Relaxed structures: MgZnO2

In MgZnO2, one O atom in 16 was replaced by N or F. All runs used one cell of 32 atoms, in which the atoms and the lattice relaxed.

N substituting for O in MgZnO2 (P-4m2), 1 in 16, spin-polarized, relaxed in PBE (VASP):
{"group": "Fmm2", "cell": {"a": 13.057, "b": 13.179, "c": 9.178}, "sites": [["Mg", "8d", 0.1254, 0, 0.116], ["Mg", "8d", 0.1255, 0, 0.6254], ["Mg", "16e", 0.1246, 0.2487, 0.1258], ["N", "4a", 0, 0, 0.2589], ["O", "4a", 0, 0, 0.7479], ["O", "8b", 0.25, 0.25, 0.2478], ["O", "8c", 0, 0.2496, 0.2492], ["O", "8d", 0.247, 0, 0.2472], ["O", "16e", 0.1256, 0.1257, 0.9999], ["O", "16e", 0.1258, 0.1262, 0.5061], ["Zn", "8c", 0, 0.1229, 0.377], ["Zn", "8c", 0, 0.1259, 0.8725], ["Zn", "16e", 0.2483, 0.1256, 0.3739]]}

F substituting for O in MgZnO2 (P-4m2), 1 in 16, relaxed in PBE (VASP):
{"group": "Fmm2", "cell": {"a": 13.207, "b": 13.228, "c": 9.184}, "sites": [["F", "4a", 0, 0, 0.2322], ["Mg", "8d", 0.1247, 0, 0.6254], ["Mg", "8d", 0.1307, 0, 0.1177], ["Mg", "16e", 0.1265, 0.2493, 0.1261], ["O", "4a", 0, 0, 0.7463], ["O", "8b", 0.25, 0.25, 0.2482], ["O", "8c", 0, 0.2494, 0.7452], ["O", "8d", 0.2496, 0, 0.2471], ["O", "16e", 0.1246, 0.1254, 0.0027], ["O", "16e", 0.1256, 0.1251, 0.5032], ["Zn", "8c", 0, 0.1233, 0.8742], ["Zn", "8c", 0, 0.1425, 0.3914], ["Zn", "16e", 0.2494, 0.1252, 0.8738]]}
